Hexagonal CrNbN2 from first principles

CrNbN2 was built from TiNbN2 (P-6m2; itself made from NbN by substitution) by replacing Ti by Cr.

How was it computed?
Structure relaxed by PBEsol in the program VASP. Also run on that structure: r2SCAN (VASP). Relaxed separately: the machine-learned potential MACE-MPA-0.

Computing times, on virtual CPUs of a shared server
Method | k-points | One run
PBEsol (VASP) | 16×16×8 | 3.7 min on 1 CPU
r2SCAN (VASP) | 16×16×8 | 12 min on 2 CPUs
MACE-MPA-0 | n/a | under 1 s on 1 CPU
One run is the wall time to compute the 4-atom cell from scratch, at fixed geometry with those k-points, plus any analysis of its bands, orbitals and charges, which differs between methods.

The Fermi velocity is from interpolated bands, which at times puts it 10 to 20% too low. The density of states is a broadened average over interpolated bands, and can be 20% or more from the value at the Fermi level itself. Bulk CrNbN2 was computed with parallel spins. At its relaxed geometry under PBEsol, the lower of two antiparallel starts ends about 30 meV per magnetic atom lower, so the moment, gap and stability given are not the ground state's.

Where are the atoms?
The crystal is hexagonal (P-6m2). Its primitive cell in extended XYZ format, in Å:
4
Lattice="0 1.4388 -2.4921 0 1.4388 2.4921 5.1932 0 0" pbc="T T T"
N 1.38 0 0
N 3.813 0 0
Cr 2.597 1.439 -0.831
Nb 0 1.439 0.831

What does the calculation predict?
Formation energy (eV/atom): PBEsol gives −0.815, MACE-MPA-0 gives −0.609
Spin moment per atom (μB): PBEsol gives 0.27, r2SCAN gives 0.40
Volume per atom (Å³): PBEsol gives 9.31, MACE-MPA-0 gives 9.76
Bulk modulus (GPa): MACE-MPA-0 gives 229
Density of states at E_F (states/eV per atom): PBEsol gives 0.56, r2SCAN gives 0.57
Mean Fermi velocity (10⁵ m/s): PBEsol gives 2.4, r2SCAN gives 2.7

It has no band gap in PBEsol, and the states at the Fermi level are mainly Cr d.

What is known of its stability?
At 0 K, MACE-MPA-0 finds it unstable, with imaginary vibration in a supercell of 32 atoms (down to 133i cm⁻¹).